Relaxed structures: MgMoO4

In MgMoO4, one Mg atom in 4 (site 1 of 2) was replaced by Cr, Ru or Pd. All runs used one cell of 24 atoms, in which the atoms and the lattice relaxed.

MgMoO4 (C2/m), relaxed in vdW-DF3-opt2 (Quantum ESPRESSO):
{"group": "C2/m", "cell": {"a": 10.321, "b": 9.314, "c": 7.063, "beta": 107.01}, "sites": [["Mg", "4g", 0, 0.1791, 0], ["Mg", "4i", 0.2013, 0, 0.3577], ["Mo", "4h", 0, 0.2496, 0.5], ["Mo", "4i", 0.23, 0.5, 0.0948], ["O", "4i", 0.1402, 0, 0.0388], ["O", "4i", 0.1996, 0, 0.6451], ["O", "8j", 0.0422, 0.1524, 0.3036], ["O", "8j", 0.1342, 0.3435, 0.0273], ["O", "8j", 0.1421, 0.3556, 0.6097]]}

MgMoO4 (C2/m), relaxed in r2SCAN0 (our DFT code):
{"group": "C2/m", "cell": {"a": 10.228, "b": 9.218, "c": 6.995, "beta": 107.13}, "sites": [["Mg", "4g", 0, 0.1793, 0], ["Mg", "4i", 0.2008, 0, 0.3578], ["Mo", "4h", 0, 0.2499, 0.5], ["Mo", "4i", 0.2301, 0.5, 0.0951], ["O", "4i", 0.1413, 0, 0.0389], ["O", "4i", 0.1998, 0, 0.6461], ["O", "8j", 0.0413, 0.153, 0.3043], ["O", "8j", 0.1345, 0.3449, 0.0289], ["O", "8j", 0.1412, 0.3553, 0.6075]]}

Cr substituting for Mg (site 1 of 2) in MgMoO4 (C2/m), 1 in 4, spin-polarized, relaxed in r2SCAN (our DFT code):
24
Lattice="5.1492 -4.6564 -0.0566 5.1492 4.6564 -0.0566 -2.0276 0 6.7249" pbc="T T T"
Cr 5.149 -3.013 -0.057
Mg 5.149 2.968 -0.057
O 6.494 1.47 0.104
O 6.451 -1.417 0.177
O 1.373 -0.031 0.257
Mo 7.339 0.025 0.578
O 4.967 -3.224 1.924
O 4.962 3.222 1.986
O 7.575 0.068 2.332
Mg 1.348 -0.016 2.377
O 2.9 -1.373 2.616
O 2.894 1.327 2.59
Mo 4.135 -2.372 3.306
Mo 4.135 2.313 3.306
O 5.371 -1.373 3.996
O 5.376 1.327 4.022
Mg 6.922 -0.016 4.235
O 0.695 0.068 4.28
O 3.309 3.222 4.625
O 3.304 -3.224 4.688
Mo 0.931 0.025 6.033
O 1.82 -1.417 6.434
O 6.898 -0.031 6.355
O 1.777 1.47 6.508

Cr substituting for Mg (site 1 of 2) in MgMoO4 (C2/m), 1 in 4, spin-polarized, relaxed in PBEsol (our DFT code):
24
Lattice="5.1501 -4.6036 -0.0571 5.1501 4.6036 -0.0571 -2.0285 0 6.7273" pbc="T T T"
Cr 5.15 -2.968 -0.057
Mg 5.15 2.946 -0.057
O 6.479 1.428 0.112
O 6.435 -1.471 0.176
O 1.353 0.025 0.235
Mo 7.333 -0.013 0.569
O 4.978 -3.188 1.931
O 4.97 3.206 1.97
O 7.568 0.018 2.315
Mg 1.353 0.005 2.38
O 2.886 -1.338 2.59
O 2.901 1.337 2.586
Mo 4.136 -2.321 3.307
Mo 4.136 2.326 3.307
O 5.386 -1.338 4.024
O 5.371 1.337 4.027
Mg 6.919 0.005 4.234
O 0.703 0.018 4.298
O 3.301 3.206 4.643
O 3.293 -3.188 4.682
Mo 0.939 -0.013 6.044
O 1.837 -1.471 6.437
O 6.918 0.025 6.378
O 1.793 1.428 6.502

Cr substituting for Mg (site 1 of 2) in MgMoO4 (C2/m), 1 in 4, spin-polarized, relaxed in r2SCAN+rVV10 (our DFT code):
24
Lattice="5.1292 -4.6242 -0.0728 5.1292 4.6242 -0.0728 -2.041 0 6.7132" pbc="T T T"
Cr 5.129 -2.996 -0.073
Mg 5.129 2.951 -0.073
O 6.472 1.466 0.078
O 6.429 -1.422 0.157
O 1.361 -0.026 0.251
Mo 7.316 0.024 0.557
O 4.946 -3.204 1.896
O 4.937 3.204 1.958
O 7.558 0.071 2.312
Mg 1.336 -0.016 2.365
O 2.876 -1.368 2.59
O 2.869 1.323 2.566
Mo 4.109 -2.368 3.284
Mo 4.109 2.308 3.284
O 5.342 -1.368 3.977
O 5.349 1.323 4.001
Mg 6.881 -0.016 4.203
O 0.659 0.071 4.256
O 3.281 3.204 4.61
O 3.272 -3.204 4.672
Mo 0.901 0.024 6.011
O 6.856 -0.026 6.316
O 1.788 -1.422 6.41
O 1.746 1.466 6.489

Cr substituting for Mg (site 1 of 2) in MgMoO4 (C2/m), 1 in 4, spin-polarized, relaxed in HSE06 (our DFT code):
24
Lattice="5.1527 -4.7267 -0.019 5.1527 4.7267 -0.019 -1.98 0 6.7085" pbc="T T T"
Cr 5.153 -3.052 -0.019
Mg 5.153 3 -0.019
O 6.447 -1.37 0.219
O 6.506 1.485 0.163
O 1.396 -0.069 0.274
Mo 7.334 0.04 0.623
O 4.975 -3.268 1.991
O 4.974 3.251 2.044
Mg 1.366 -0.024 2.392
O 7.553 0.065 2.358
O 2.931 1.333 2.625
O 2.934 -1.386 2.653
Mo 4.163 -2.375 3.335
Mo 4.163 2.313 3.335
O 5.391 -1.386 4.017
O 5.395 1.333 4.045
Mg 6.959 -0.024 4.278
O 0.772 0.065 4.312
O 3.351 3.251 4.627
O 3.351 -3.268 4.68
Mo 0.991 0.04 6.047
O 6.93 -0.069 6.396
O 1.879 -1.37 6.451
O 1.82 1.485 6.508

Cr substituting for Mg (site 1 of 2) in MgMoO4 (C2/m), 1 in 4, spin-polarized, relaxed in r2SCAN0 (our DFT code):
24
Lattice="5.1139 -4.6861 -0.04 5.1139 4.6861 -0.04 -1.9924 0 6.6844" pbc="T T T"
Cr 5.114 -3.03 -0.04
Mg 5.114 2.981 -0.04
O 6.464 1.486 0.135
O 6.4 -1.359 0.201
O 1.381 -0.073 0.267
Mo 7.287 0.045 0.597
O 4.931 -3.25 1.959
O 4.925 3.226 2.008
O 7.511 0.075 2.329
Mg 1.344 -0.028 2.372
O 2.894 -1.384 2.62
O 2.888 1.323 2.595
Mo 4.118 -2.372 3.302
Mo 4.118 2.299 3.302
O 5.342 -1.384 3.985
O 5.347 1.323 4.01
Mg 6.892 -0.028 4.232
O 0.724 0.075 4.275
O 3.304 -3.25 4.646
O 3.31 3.226 4.597
Mo 0.948 0.045 6.007
O 6.854 -0.073 6.337
O 1.835 -1.359 6.404
O 1.771 1.486 6.47

Ru substituting for Mg (site 1 of 2) in MgMoO4 (C2/m), 1 in 4, relaxed in r2SCAN (our DFT code):
24
Lattice="5.104 -4.6149 -0.0662 5.104 4.6149 -0.0662 -2.0224 0 6.7869" pbc="T T T"
Ru 5.104 -2.994 -0.066
Mg 5.104 2.943 -0.066
O 6.412 -1.497 0.148
O 6.413 1.419 0.123
O 1.341 -0.028 0.266
Mo 7.266 -0.024 0.568
O 4.939 -3.167 1.986
O 4.904 3.223 1.977
O 7.47 -0.002 2.321
Mg 1.324 0.015 2.397
O 2.866 -1.304 2.584
O 2.85 1.361 2.616
Mo 4.093 -2.283 3.327
Mo 4.093 2.344 3.327
O 5.335 1.361 4.038
O 5.32 -1.304 4.07
O 0.716 -0.002 4.334
Mg 6.862 0.015 4.258
O 3.247 -3.167 4.669
O 3.281 3.223 4.677
Mo 0.92 -0.024 6.086
O 6.844 -0.028 6.388
O 1.774 -1.497 6.507
O 1.773 1.419 6.532

Ru substituting for Mg (site 1 of 2) in MgMoO4 (C2/m), 1 in 4, relaxed in PBEsol (our DFT code):
24
Lattice="5.0958 -4.5936 -0.0794 5.0958 4.5936 -0.0794 -2.0367 0 6.7905" pbc="T T T"
Ru 5.096 -2.978 -0.079
Mg 5.096 2.93 -0.079
O 6.4 -1.517 0.132
O 6.396 1.402 0.117
O 1.33 -0.011 0.261
Mo 7.26 -0.037 0.555
O 4.921 -3.141 1.945
O 4.89 3.216 1.955
O 7.468 -0.009 2.312
Mg 1.314 0.023 2.389
O 2.852 -1.297 2.581
O 2.84 1.362 2.606
Mo 4.078 -2.285 3.316
Mo 4.078 2.353 3.316
O 5.315 1.362 4.026
O 5.303 -1.297 4.051
Mg 6.841 0.023 4.243
O 0.687 -0.009 4.32
O 3.234 -3.141 4.687
O 3.265 3.216 4.677
Mo 0.895 -0.037 6.076
O 6.825 -0.011 6.37
O 1.755 -1.517 6.499
O 1.759 1.402 6.515

Ru substituting for Mg (site 1 of 2) in MgMoO4 (C2/m), 1 in 4, relaxed in vdW-DF3-opt2 (Quantum ESPRESSO):
24
Lattice="5.1124 -4.6214 -0.0703 5.1124 4.6214 -0.0703 -2.0309 0 6.8084" pbc="T T T"
Ru 5.112 -2.999 -0.07
Mg 5.112 2.951 -0.07
O 6.423 -1.52 0.142
O 6.423 1.426 0.117
O 1.336 -0.02 0.264
Mo 7.277 -0.028 0.567
O 4.951 -3.169 1.971
O 4.914 3.232 1.975
O 7.488 0.001 2.331
Mg 1.327 0.016 2.4
O 2.867 -1.309 2.581
O 2.851 1.365 2.611
Mo 4.097 -2.295 3.334
Mo 4.097 2.354 3.334
O 5.327 -1.309 4.087
O 5.343 1.365 4.057
O 0.706 0.001 4.337
Mg 6.867 0.016 4.268
O 3.243 -3.169 4.696
O 3.28 3.232 4.693
Mo 0.917 -0.028 6.1
O 6.858 -0.02 6.404
O 1.771 -1.52 6.526
O 1.771 1.426 6.551

Ru substituting for Mg (site 1 of 2) in MgMoO4 (C2/m), 1 in 4, relaxed in r2SCAN+rVV10 (our DFT code):
24
Lattice="5.0831 -4.5943 -0.0789 5.0831 4.5943 -0.0789 -2.0311 0 6.7734" pbc="T T T"
Ru 5.083 -2.984 -0.079
Mg 5.083 2.931 -0.079
O 6.387 -1.495 0.136
O 6.392 1.42 0.106
O 1.333 -0.031 0.265
Mo 7.242 -0.023 0.554
O 4.917 -3.155 1.963
O 4.878 3.21 1.952
O 7.45 0.002 2.308
Mg 1.313 0.013 2.384
O 2.845 -1.303 2.559
O 2.826 1.358 2.596
Mo 4.068 -2.282 3.308
Mo 4.068 2.342 3.308
O 5.309 1.358 4.02
O 5.29 -1.303 4.056
Mg 6.822 0.013 4.231
O 0.685 0.002 4.308
O 3.218 -3.155 4.653
O 3.257 3.21 4.664
Mo 0.893 -0.023 6.062
O 6.802 -0.031 6.35
O 1.748 -1.495 6.479
O 1.743 1.42 6.51

Ru substituting for Mg (site 1 of 2) in MgMoO4 (C2/m), 1 in 4, relaxed in HSE06 (our DFT code):
24
Lattice="5.1126 -4.6352 -0.0364 5.1126 4.6352 -0.0364 -1.9864 0 6.7696" pbc="T T T"
Ru 5.113 -3.012 -0.036
Mg 5.113 2.952 -0.036
O 6.423 -1.478 0.175
O 6.42 1.406 0.151
O 1.354 -0.032 0.267
Mo 7.269 -0.025 0.595
O 4.949 -3.178 2.038
O 4.925 3.229 2.023
O 7.46 -0.006 2.329
Mg 1.337 0.02 2.41
O 2.897 -1.299 2.619
O 2.886 1.359 2.642
Mo 4.119 -2.268 3.348
Mo 4.119 2.333 3.348
O 5.342 -1.299 4.077
O 5.353 1.359 4.055
Mg 6.902 0.02 4.287
O 0.778 -0.006 4.367
O 3.29 -3.178 4.659
O 3.314 3.229 4.674
Mo 0.97 -0.025 6.101
O 6.884 -0.032 6.43
O 1.816 -1.478 6.522
O 1.819 1.406 6.546

Ru substituting for Mg (site 1 of 2) in MgMoO4 (C2/m), 1 in 4, relaxed in r2SCAN0 (our DFT code):
24
Lattice="5.0792 -4.6078 -0.0515 5.0792 4.6078 -0.0515 -1.9935 0 6.7408" pbc="T T T"
Ru 5.079 -3.002 -0.051
Mg 5.079 2.934 -0.051
O 6.388 1.41 0.131
O 6.383 -1.459 0.162
O 1.345 -0.043 0.266
Mo 7.231 -0.017 0.577
O 4.914 -3.168 2.018
O 4.884 3.211 1.99
O 7.428 -0.001 2.308
Mg 1.322 0.014 2.391
O 2.866 -1.298 2.585
O 2.85 1.355 2.617
Mo 4.082 -2.265 3.319
Mo 4.082 2.326 3.319
O 5.315 1.355 4.021
O 5.299 -1.298 4.053
Mg 6.843 0.014 4.247
O 0.737 -0.001 4.33
O 3.25 -3.168 4.62
O 3.281 3.211 4.648
Mo 0.934 -0.017 6.061
O 6.82 -0.043 6.372
O 1.782 -1.459 6.476
O 1.777 1.41 6.507

Pd substituting for Mg (site 1 of 2) in MgMoO4 (C2/m), 1 in 4, spin-polarized, relaxed in r2SCAN (our DFT code):
24
Lattice="5.1395 -4.7185 -0.0275 5.1395 4.7185 -0.0275 -1.9853 0 6.8108" pbc="T T T"
Pd 5.139 -3.057 -0.027
Mg 5.139 3.007 -0.027
O 6.451 -1.394 0.174
O 6.488 1.496 0.164
O 1.378 -0.076 0.282
Mo 7.318 0.035 0.618
O 5.004 -3.295 2.12
O 4.961 3.265 2.055
Mg 1.367 -0.023 2.441
O 7.508 0.012 2.364
O 2.924 -1.355 2.619
O 2.906 1.356 2.661
Mo 4.147 -2.336 3.378
Mo 4.147 2.344 3.378
O 5.37 -1.355 4.137
O 5.388 1.356 4.095
Mg 6.927 -0.023 4.315
O 0.785 0.012 4.392
O 3.289 -3.295 4.636
O 3.333 3.265 4.701
Mo 0.976 0.035 6.137
O 6.915 -0.076 6.473
O 1.843 -1.394 6.582
O 1.805 1.496 6.591

Pd substituting for Mg (site 1 of 2) in MgMoO4 (C2/m), 1 in 4, spin-polarized, relaxed in PBEsol (our DFT code):
24
Lattice="5.1378 -4.7044 -0.0318 5.1378 4.7044 -0.0318 -1.9904 0 6.8054" pbc="T T T"
Pd 5.138 -3.045 -0.032
Mg 5.138 2.999 -0.032
O 6.454 -1.415 0.163
O 6.478 1.479 0.155
O 1.37 -0.066 0.277
Mo 7.317 0.023 0.61
O 4.959 3.263 2.044
O 4.998 -3.278 2.099
Mg 1.363 -0.013 2.433
O 7.508 0.007 2.358
O 2.92 -1.344 2.614
O 2.905 1.357 2.654
Mo 4.143 -2.328 3.371
Mo 4.143 2.35 3.371
O 5.365 -1.344 4.128
O 5.38 1.357 4.088
Mg 6.922 -0.013 4.308
O 0.777 0.007 4.384
O 3.287 -3.278 4.643
O 3.326 3.263 4.698
Mo 0.968 0.023 6.132
O 6.915 -0.066 6.465
O 1.831 -1.415 6.579
O 1.807 1.479 6.587

Pd substituting for Mg (site 1 of 2) in MgMoO4 (C2/m), 1 in 4, spin-polarized, relaxed in r2SCAN+rVV10 (our DFT code):
24
Lattice="5.1194 -4.6983 -0.0382 5.1194 4.6983 -0.0382 -1.9918 0 6.7905" pbc="T T T"
Pd 5.119 -3.046 -0.038
Mg 5.119 2.996 -0.038
O 6.467 1.498 0.148
O 6.426 -1.392 0.158
O 1.37 -0.078 0.28
Mo 7.293 0.036 0.603
O 4.936 3.254 2.031
O 4.981 -3.285 2.098
O 7.486 0.011 2.349
Mg 1.356 -0.024 2.425
O 2.903 -1.352 2.593
O 2.883 1.353 2.638
Mo 4.123 -2.33 3.357
Mo 4.123 2.34 3.357
O 5.344 -1.352 4.121
O 5.364 1.353 4.076
Mg 6.891 -0.024 4.289
O 0.761 0.011 4.365
O 3.266 -3.285 4.616
O 3.311 3.254 4.683
Mo 0.954 0.036 6.111
O 6.877 -0.078 6.434
O 1.821 -1.392 6.556
O 1.78 1.498 6.566

Pd substituting for Mg (site 1 of 2) in MgMoO4 (C2/m), 1 in 4, spin-polarized, relaxed in HSE06 (our DFT code):
24
Lattice="5.148 -4.7301 -0.0053 5.148 4.7301 -0.0053 -1.9591 0 6.807" pbc="T T T"
Pd 5.148 -3.063 -0.005
Mg 5.148 3.009 -0.005
O 6.46 -1.383 0.204
O 6.494 1.481 0.195
O 1.392 -0.071 0.283
Mo 7.321 0.032 0.644
O 4.977 3.264 2.092
O 5.019 -3.293 2.156
O 7.506 0.012 2.376
Mg 1.381 -0.021 2.457
O 2.955 -1.355 2.65
O 2.938 1.357 2.688
Mo 4.168 -2.33 3.398
Mo 4.168 2.337 3.398
O 5.382 -1.355 4.147
O 5.399 1.357 4.109
Mg 6.955 -0.021 4.339
O 0.831 0.012 4.421
O 3.318 -3.293 4.64
O 3.36 3.264 4.704
Mo 1.016 0.032 6.152
O 6.945 -0.071 6.514
O 1.877 -1.383 6.593
O 1.843 1.481 6.602

Pd substituting for Mg (site 1 of 2) in MgMoO4 (C2/m), 1 in 4, spin-polarized, relaxed in r2SCAN0 (our DFT code):
24
Lattice="5.1138 -4.6951 -0.0226 5.1138 4.6951 -0.0226 -1.969 0 6.7708" pbc="T T T"
Pd 5.114 -3.044 -0.023
Mg 5.114 2.99 -0.023
O 6.416 -1.372 0.185
O 6.458 1.483 0.173
O 1.38 -0.075 0.279
Mo 7.279 0.036 0.621
O 4.977 -3.277 2.123
O 4.933 3.244 2.055
O 7.47 0.013 2.348
Mg 1.362 -0.025 2.432
O 2.919 -1.351 2.614
O 2.9 1.349 2.656
Mo 4.129 -2.322 3.363
Mo 4.129 2.327 3.363
O 5.339 -1.351 4.112
O 5.358 1.349 4.07
Mg 6.896 -0.025 4.294
O 0.789 0.013 4.378
O 3.282 -3.277 4.603
O 3.325 3.244 4.671
Mo 0.979 0.036 6.105
O 6.878 -0.075 6.447
O 1.842 -1.372 6.541
O 1.8 1.483 6.552
